SnGeSi2Se8 (Pmmm)

SnGeSi2Se8 was built from SnGeSi2O8 (Pmmm; itself made from SiO2 by substitution) by replacing O by Se.

The geometry is from PBEsol (VASP, 520 eV cutoff) under symmetry constraints. Single-point runs followed with r2SCAN (VASP). Values from the machine-learned potential MACE-MPA-0 follow a separate relaxation.

Computing times, on virtual CPUs of a shared server
Method | k-points | One run
PBEsol (VASP) | 9×4×4 | 4.5 min on 2 CPUs
r2SCAN (VASP) | 9×4×4 | 4.1 min on 4 CPUs
MACE-MPA-0 | n/a | under 1 s on 1 CPU
One run is the wall time to compute the 12-atom cell from scratch, at fixed geometry with those k-points, plus any analysis of its bands, orbitals and charges, which differs between methods.

A machine-learned potential finds that this structure, once disturbed, distorts and gains at least 234 meV per atom. The density of states is a broadened average over interpolated bands, and can be 20% or more from the value at the Fermi level itself.

data_SnGeSi2Se8
_symmetry_space_group_name_H-M 'Pmmm'
_symmetry_Int_Tables_number 47
_cell_length_a 3.748
_cell_length_b 8.537
_cell_length_c 8.682
_cell_angle_alpha 90
_cell_angle_beta 90
_cell_angle_gamma 90
loop_
_atom_site_label
_atom_site_fract_x
_atom_site_fract_y
_atom_site_fract_z
Se1 0 0.2881 0
Se2 0.5 0.5 0.3191
Se3 0 0.2028 0.5
Se4 0.5 0 0.1857
Si1 0 0 0
Si2 0 0.5 0.5
Ge1 0.5 0 0.5
Sn1 0.5 0.5 0

At 0 K, MACE-MPA-0 finds it unstable, with imaginary vibration at the zone centre (down to 74i cm⁻¹).

Formation energy (eV/atom): PBEsol gives −0.063, MACE-MPA-0 gives −0.040
Volume per atom (Å³): PBEsol gives 23.15, MACE-MPA-0 gives 24.19
Density of states within 0.4 eV of E_F (states/eV per atom): PBEsol gives 0.42, r2SCAN gives 0.33

It has no band gap in PBEsol, and the states at the Fermi level are mainly Se p.